Relaxed structures: RbK3Cu2As2

In RbK3Cu2As2, one Cu atom in 8 was replaced by Zn or Ag. All runs used one cell of 32 atoms, in which the atoms and the lattice relaxed.

RbK3Cu2As2 (Pm), relaxed in r2SCAN+D3(BJ):
{"group": "Pm", "cell": {"a": 6.116, "b": 5.818, "c": 6.469, "beta": 106.17}, "sites": [["As", "1a", 0.2493, 0, 0.5707], ["As", "1b", 0.7039, 0.5, 0.0659], ["Cu", "2c", 0.4746, 0.2514, 0.8185], ["K", "1a", 0.6701, 0, 0.3305], ["K", "1b", 0.284, 0.5, 0.3109], ["K", "1b", 0.9426, 0.5, 0.6422], ["Rb", "1a", 0.0166, 0, 0.0018]]}

Zn substituting for Cu in RbK3Cu2As2 (Pm), 1 in 8, spin-polarized, relaxed in r2SCAN:
32
Lattice="4.2844 -5.8704 6.413 -4.2901 -5.8579 -6.3969 7.9414 0.0123 -6.4422" pbc="T T T"
As 4.218 -5.856 -9.161
Cu 5.057 -7.387 -7.62
Cu 5.052 -4.351 -7.594
Rb 2.022 -5.866 -6.405
As 5.987 -8.747 -5.883
As 5.963 -2.978 -5.919
K 9.076 -2.889 -4.518
K 9.107 -8.82 -4.41
K -0.754 -5.868 -4.362
K 2.922 -2.937 -4.373
K 2.945 -8.781 -4.346
K 5.362 -5.855 -4.258
K 5.347 0.003 -4.328
As 2.317 -5.864 -2.723
As 8.582 -5.904 -2.673
K 6.289 -2.85 -2.382
K 6.373 -8.847 -2.258
K 0.282 -8.744 -2.251
K 0.214 -2.953 -2.254
Zn 9.307 -4.056 -1.339
Cu 3.226 -10.265 -1.165
Cu 9.323 -7.543 -1.188
Cu 3.234 -7.334 -1.167
Cu 3.234 -4.387 -1.179
Cu 3.23 -1.461 -1.185
Rb 0.107 -5.868 0.032
Rb 6.274 -5.874 -0.023
Rb 0.065 -0.009 -0.036
As 4.149 -8.801 0.388
As 4.178 -2.924 0.359
K 3.553 -5.856 2.028
As 6.603 -5.866 3.664

Zn substituting for Cu in RbK3Cu2As2 (Pm), 1 in 8, spin-polarized, relaxed in PBEsol:
32
Lattice="4.3076 -5.7995 6.3388 -4.3149 -5.7941 -6.3281 7.9341 0.0104 -6.3356" pbc="T T T"
As 4.146 -5.809 -9.045
Cu 5.047 -7.274 -7.493
Cu 5.039 -4.339 -7.482
Rb -4.211 -5.806 -6.34
Rb 1.956 -5.805 -6.32
As 5.972 -2.925 -5.881
As 6.012 -8.643 -5.827
K 9.096 -2.866 -4.429
K 2.967 -8.685 -4.301
K 9.138 -8.718 -4.325
K -0.792 -5.808 -4.275
K 2.947 -2.899 -4.328
K 5.311 -5.776 -4.212
K 5.317 -0.003 -4.239
As 2.297 -5.799 -2.703
As 8.501 -5.804 -2.664
K 6.311 -2.839 -2.313
K 0.32 -8.658 -2.222
K 6.386 -8.739 -2.198
K 0.258 -2.909 -2.235
Cu 9.333 -7.368 -1.153
Zn 9.331 -4.107 -1.236
Cu 3.235 -1.426 -1.155
Cu 3.232 -10.166 -1.137
Cu 3.237 -7.234 -1.138
Cu 3.235 -4.355 -1.149
Rb 0.109 -5.79 0.01
Rb 6.229 -5.806 -0.009
As 4.166 -8.702 0.4
As 4.189 -2.891 0.373
K 3.532 -5.788 2.037
As 6.602 -5.793 3.615

Zn substituting for Cu in RbK3Cu2As2 (Pm), 1 in 8, spin-polarized, relaxed in r2SCAN+D3(BJ):
32
Lattice="4.2609 -5.7831 6.3543 -4.2695 -5.7739 -6.3391 7.8477 0.0138 -6.3482" pbc="T T T"
K 1.008 -5.771 -10.586
As 4.122 -5.772 -9.076
Cu 4.99 -7.254 -7.516
Cu 4.984 -4.307 -7.496
Rb -4.195 -5.784 -6.357
Rb 1.987 -5.778 -6.318
As 5.922 -8.618 -5.797
As 5.899 -2.931 -5.837
K 8.979 -2.851 -4.461
K 9.009 -8.686 -4.36
K 2.906 -8.651 -4.309
K -0.766 -5.783 -4.29
K 2.889 -2.896 -4.334
K 5.295 -5.767 -4.175
As 2.27 -5.776 -2.698
As 8.462 -5.809 -2.646
K 6.224 -2.814 -2.345
K 6.298 -8.713 -2.231
K 0.258 -8.618 -2.247
K 0.198 -2.909 -2.249
Zn 9.213 -4.005 -1.294
Cu 9.226 -7.419 -1.156
Cu 3.201 -4.32 -1.151
Cu 3.197 -1.442 -1.157
Cu 3.189 -10.113 -1.139
Cu 3.199 -7.227 -1.141
Rb 0.12 -5.781 0.049
Rb 6.222 -5.79 0.012
As 4.13 -8.672 0.417
As 4.161 -2.881 0.392
K 3.521 -5.77 2.038
As 6.532 -5.779 3.632

Ag substituting for Cu in RbK3Cu2As2 (Pm), 1 in 8, relaxed in r2SCAN:
32
Lattice="4.3671 -5.8921 6.2737 -4.3954 -5.9545 -6.3141 8.0236 -0.0015 -6.2671" pbc="T T T"
K 0.982 -5.949 -10.501
As 4.169 -5.958 -8.952
Cu 5.107 -7.397 -7.385
Cu 5.085 -4.445 -7.426
Rb -4.291 -5.965 -6.286
Rb 1.902 -5.941 -6.286
As 6.037 -2.955 -5.903
As 6.1 -8.788 -5.802
K 3.013 -8.879 -4.328
K 9.22 -8.911 -4.344
K 3.004 -2.961 -4.332
K 9.211 -2.961 -4.315
K -0.831 -5.947 -4.237
K 5.35 -5.892 -4.213
As 8.463 -6.028 -2.774
As 2.33 -5.903 -2.684
K 6.489 -8.889 -2.277
K 0.293 -2.964 -2.258
K 6.475 -2.941 -2.251
K 0.306 -8.87 -2.24
Cu 3.249 -10.374 -1.175
Cu 3.255 -7.402 -1.163
Cu 9.434 -7.427 -1.188
Cu 3.261 -4.415 -1.15
Ag 9.463 -4.419 -1.132
Cu 3.268 -1.481 -1.142
Rb 0.074 -5.895 -0.018
Rb 6.254 -5.931 -0.021
As 4.209 -8.893 0.343
As 4.224 -2.952 0.385
K 3.52 -5.921 2.041
As 6.702 -5.892 3.598

Ag substituting for Cu in RbK3Cu2As2 (Pm), 1 in 8, relaxed in PBEsol:
32
Lattice="4.3579 -5.8295 6.2075 -4.3817 -5.883 -6.2427 7.983 -0.002 -6.185" pbc="T T T"
K 0.95 -5.882 -10.37
As 4.119 -5.885 -8.856
Cu 5.08 -7.3 -7.293
Cu 5.057 -4.4 -7.33
Rb -4.291 -5.894 -6.229
Rb 1.879 -5.869 -6.211
As 6.03 -2.927 -5.817
As 6.09 -8.685 -5.726
K 3.017 -8.78 -4.286
K 9.197 -8.809 -4.288
K 3.011 -2.927 -4.284
K 9.187 -2.926 -4.26
K -0.852 -5.878 -4.18
K 5.308 -5.828 -4.146
As 8.409 -5.96 -2.731
As 2.3 -5.839 -2.66
K 0.314 -8.767 -2.213
K 6.468 -8.792 -2.237
K 0.298 -2.935 -2.232
K 6.458 -2.909 -2.207
Cu 3.238 -10.258 -1.15
Cu 9.395 -7.349 -1.154
Cu 3.242 -7.315 -1.14
Cu 3.247 -4.372 -1.129
Ag 9.423 -4.372 -1.104
Cu 3.254 -1.463 -1.122
Rb 6.219 -5.866 -0.01
Rb 0.073 -5.829 -0.014
As 4.216 -8.791 0.358
As 4.226 -2.922 0.395
K 3.494 -5.853 2.04
As 6.664 -5.83 3.555

Ag substituting for Cu in RbK3Cu2As2 (Pm), 1 in 8, relaxed in r2SCAN+D3(BJ):
32
Lattice="4.3373 -5.8029 6.2307 -4.3686 -5.867 -6.2711 7.9258 0.0005 -6.1923" pbc="T T T"
K 0.945 -5.859 -10.392
As 4.086 -5.867 -8.882
Cu 5.037 -7.279 -7.307
Cu 5.014 -4.378 -7.348
Rb -4.258 -5.876 -6.237
Rb 1.875 -5.854 -6.219
As 5.975 -2.909 -5.817
As 6.034 -8.653 -5.721
K 9.114 -8.778 -4.301
K 2.965 -8.746 -4.304
K 2.96 -2.915 -4.304
K 9.103 -2.916 -4.271
K -0.836 -5.86 -4.187
K 5.28 -5.8 -4.145
As 8.353 -5.937 -2.742
As 2.282 -5.815 -2.671
K 0.271 -2.92 -2.252
K 6.402 -8.759 -2.248
K 0.282 -8.736 -2.236
K 6.396 -2.898 -2.227
Cu 3.211 -10.215 -1.155
Cu 9.333 -7.32 -1.154
Cu 3.218 -7.292 -1.144
Cu 3.224 -4.349 -1.132
Ag 9.364 -4.349 -1.098
Cu 3.232 -1.46 -1.123
Rb 0.086 -5.804 -0.01
Rb 6.201 -5.841 0.007
As 4.182 -8.758 0.372
As 4.196 -2.91 0.412
K 3.49 -5.832 2.053
As 6.628 -5.801 3.57
